Relaxed structures: TiVGe4

Films of TiVGe4 with (110) faces were cut to different thicknesses. Each has the bulk's composition, and bare surfaces. Indices refer to the conventional cell of the ordered crystal (F222). The in-plane lattice was held at the bulk's, and all atoms relaxed.

TiVGe4 (F222), relaxed in PBEsol:
{"group": "F222", "cell": {"a": 4.9, "b": 8.413, "c": 8.643}, "sites": [["Ge", "8f", 0, 0.1681, 0], ["Ge", "8i", 0.25, 0.0837, 0.25], ["Ti", "4d", 0.25, 0.25, 0.75], ["V", "4b", 0, 0, 0.5]]}

The (110) surface of TiVGe4 (F222), 4.2 Å film, relaxed in PBEsol:
12
Lattice="8.6429 0 0 0 4.8675 0 0 0 16.543" pbc="T T F"
Ge 4.721 0.668 6.841
Ge 6.098 3.117 6.794
Ge 8.209 1.195 7.238
Ge 2.59 3.661 7.287
Ti 2.134 1.231 7.681
V 0.016 3.654 7.778
V 4.337 2.379 8.765
Ti 6.456 4.802 8.862
Ge 6.912 2.371 9.256
Ge 3.888 4.837 9.305
Ge 0.4 0.497 9.702
Ge 1.776 2.916 9.749

The (110) surface of TiVGe4 (F222), 6.4 Å film, relaxed in PBEsol:
18
Lattice="8.6429 0 0 0 4.8675 0 0 0 18.6614" pbc="T T F"
Ge 4.199 2.325 6.332
Ge 6.612 4.7 6.296
Ge 8.297 1.168 7.722
Ge 2.491 3.63 7.718
Ge 4.473 0.251 7.86
Ge 6.328 2.66 7.892
Ti 2.045 1.242 8.32
V 0.106 3.627 8.346
V 4.339 2.399 9.331
Ti 6.502 4.833 9.331
V 0.106 1.172 10.315
Ti 2.045 3.557 10.342
Ge 6.328 2.139 10.769
Ge 4.473 4.548 10.801
Ge 2.491 1.169 10.944
Ge 8.297 3.631 10.939
Ge 4.199 2.473 12.33
Ge 6.612 0.099 12.365

The (110) surface of TiVGe4 (F222), 8.5 Å film, spin-polarized, relaxed in PBEsol:
24
Lattice="8.6429 0 0 0 4.8675 0 0 0 20.7799" pbc="T T F"
Ge 6.844 0.294 6.568
Ge 4.079 2.695 6.568
Ti 2.128 1.21 7.304
V 8.606 3.678 7.53
Ge 4.478 0.244 7.767
Ge 6.306 2.641 7.805
Ge 2.286 3.644 8.402
Ge 8.567 1.254 8.49
Ti 6.47 0.009 9.421
V 4.306 2.382 9.429
Ge 2.136 1.169 9.999
Ge 8.614 3.631 10.081
Ge 4.293 4.801 10.698
Ge 6.458 2.395 10.781
V 8.628 1.182 11.35
Ti 2.149 3.556 11.359
Ge 4.246 2.311 12.289
Ge 6.608 4.788 12.378
Ge 1.984 0.924 12.974
Ge 0.157 3.321 13.013
V 4.284 4.754 13.25
Ti 6.449 2.355 13.476
Ge 8.4 0.869 14.212
Ge 2.523 3.271 14.212
